Li3Mo2AlO6 (C2/m)

The starting structure is that of LiMoO2 (R-3m), with 1/3 of the Mo replaced by Al in one ordered arrangement.

How was it computed?
VASP relaxed the cell in LDA, with PBE PAW potentials (Li_sv, O, Al, Mo_sv), a 520 eV cutoff, Gaussian smearing of 0.1 eV. A copy was also relaxed with the machine-learned potential PET-OMat-S.

Computing times, on virtual CPUs of a shared server
Method | k-points | One run
LDA (VASP) | 12×12×12 | 3.3 min on 8 CPUs
PET-OMat-S | n/a | under 1 s on 1 CPU
One run is the wall time to compute the 12-atom cell from scratch, at fixed geometry with those k-points, plus any analysis of its bands, orbitals and charges, which differs between methods.

The density of states is a broadened average over interpolated bands, and can be 20% or more from the value at the Fermi level itself.

What does the calculation predict?
Property | Method and value
Formation energy (eV/atom) | LDA gives −2.571
Volume per atom (Å³) | LDA gives 8.52, PET-OMat-S gives 9.53
Bulk modulus (GPa) | PET-OMat-S gives 93
Density of states within 0.4 eV of E_F (states/eV per atom) | LDA gives 0.08

It has no band gap in LDA, and the states at the Fermi level are mainly Mo d.

What is known of its stability?
At 0 K, PET-OMat-S finds no imaginary vibration in a supercell of 48 atoms.

Where are the atoms?
The crystal is monoclinic (C2/m). Its primitive cell in POSCAR format:
Li3Mo2AlO6
1.0
0 -2.7719 0
-5.0635 1.3859 -0.1233
-1.154 1.3859 -7.3148
Li O Al Mo
3 6 1 2
Direct
0.8375 0.5122 0.1627
0.1625 0.4878 0.8373
0.5 0.5 0.5
0.505 0.7736 0.2364
0.1457 0.2101 0.0812
0.8543 0.7899 0.9188
0.495 0.2264 0.7636
0.1526 0.7162 0.589
0.8474 0.2838 0.411
0.5 0 0
0.1788 0.0041 0.3535
0.8212 0.9959 0.6465